Computed properties of K2CaPbO4 (P2/m)

This crystal was modelled from K2CdPbO4 (P2/m) by replacing Cd by Ca.

The geometry is from HSE06 (our DFT code, 420 eV cutoff) under symmetry constraints. Values from r2SCAN (our DFT code), the hybrid HISS+SOC (our DFT code) and the machine-learned potential SevenNet-l3i5 follow a separate relaxation.

Computing times, on virtual CPUs of a shared AMD EPYC server
Method | k-points | One run
HSE06 (our DFT code) | 4×7×4 | 57 s on 2 CPUs
r2SCAN (our DFT code) | 4×7×4 | 46 s on 1 CPU
mBJ (VASP) | 4×7×4 | not given
HISS+SOC (our DFT code) | 3×5×3 | 2.7 min on 2 CPUs
G0W0@r2SCAN (VASP) | 3×4×2 | not given
evGW@r2SCAN (VASP) | 2×4×2 | not given
SevenNet-l3i5 | n/a | under 1 s on 1 CPU
One run is the wall time to compute the 8-atom cell from scratch, at fixed geometry with those k-points, plus any analysis of its bands, orbitals and charges, which differs between methods. Semilocal runs correct the energies, forces and stresses of HISS+SOC (our DFT code) for a coarse k-mesh, and a single run's time leaves them out.

HISS is a doubly range-separated hybrid on PBE, with exact exchange only at middle range. A review of the runs doubts the band gap from HISS+SOC (our DFT code), as the k-points may have missed a band edge, or a crossing of bands.

Band gap (eV): HSE06 gives 2.67, r2SCAN gives 1.69, HISS+SOC gives 3.52
Formation energy (eV/atom): HSE06 gives −1.650, r2SCAN gives −1.867, SevenNet-l3i5 gives −1.695
Volume per atom (Å³): HSE06 gives 15.72, r2SCAN gives 15.73, HISS+SOC gives 15.40, SevenNet-l3i5 gives 16.36
Bulk modulus (GPa): HISS+SOC gives 84, SevenNet-l3i5 gives 66
Harmonic-mean electron mass (m_e): r2SCAN gives 0.381, HISS+SOC gives 0.393
Harmonic-mean hole mass (m_e): r2SCAN gives 1.73
Shear modulus (GPa): HISS+SOC gives 49, SevenNet-l3i5 gives 38

In HSE06 the gap is indirect. evGW@r2SCAN tends to overestimate gaps. The self-consistent evGW@r2SCAN in the program VASP gives a band gap of 3.27 eV. mBJ in the program VASP disagrees on the harmonic-mean hole mass, giving 2.84 m_e.

At 0 K, HSE06 finds no imaginary vibration at the zone centre.

The crystal is monoclinic, P2/m (No. 10), with a = 5.912 Å, b = 3.450 Å, c = 6.471 Å, β = 107.7°. Its sites are O 2m (0.219, 0, 0.695), 2n (0.243, 1/2, 0.315); K 1a (0, 0, 0), 1e (1/2, 1/2, 0); Ca 1g (1/2, 0, 1/2); Pb 1f (0, 1/2, 1/2). K has 6 O at 2.67 to 2.89 Å; Ca has 6 O at 2.37 Å; Pb has 6 O at 2.13 to 2.29 Å.